Computed properties of TiWCN (P3)

The starting structure is that of TaN (P-62m), with Ta replaced by equal parts of Ti and W and half of the N replaced by C in one ordered arrangement.

How was it computed?
PBE: plane-wave DFT (VASP), gave the structure
PET-OMat-S: machine-learned potential, relaxed for itself

Computing times, on virtual CPUs of a shared server
Method | k-points | One run
PBE (VASP) | 7×7×6 | 2 min on 6 CPUs
TPSS (VASP) | 7×7×6 | 4.9 min on 6 CPUs
PET-OMat-S | n/a | under 1 s on 1 CPU
One run is the wall time to compute the 12-atom cell from scratch, at fixed geometry with those k-points, plus any analysis of its bands, orbitals and charges, which differs between methods.

The density of states is a broadened average over interpolated bands, and can be 20% or more from the value at the Fermi level itself. The formation energy's elemental references include diamond-cubic C. The k-mesh alone can make changes of about 3% in the density of states, so its trend here is hardly resolved.

Where are the atoms?
Trigonal, P3 (No. 143), with a = 5.153 Å, c = 5.711 Å
C 3d (0.3935, 0.0020, 0.003)
N 3d (0.3854, 0.0030, 0.498)
Ti 1b (1/3, 2/3, 0.252), 1b (1/3, 2/3, 0.753), 1c (2/3, 1/3, 0.749)
W 1a (0, 0, 0.998), 1c (2/3, 1/3, 0.243), 1a (0, 0, 0.502)

What does the calculation predict?
Property | PBE | PET-OMat-S
Formation energy (eV/atom) | −0.553 | −0.556
Volume per atom (Å³) | 10.95 | 10.91
Bulk modulus (GPa) | n/a | 253
Density of states within 0.4 eV of E_F (states/eV per atom) | 0.36 | n/a

It has no band gap in PBE, and the states at the Fermi level are mainly Ti d and W d.

What is known of its stability?
At 0 K, PET-OMat-S finds no imaginary vibration in a supercell of 48 atoms.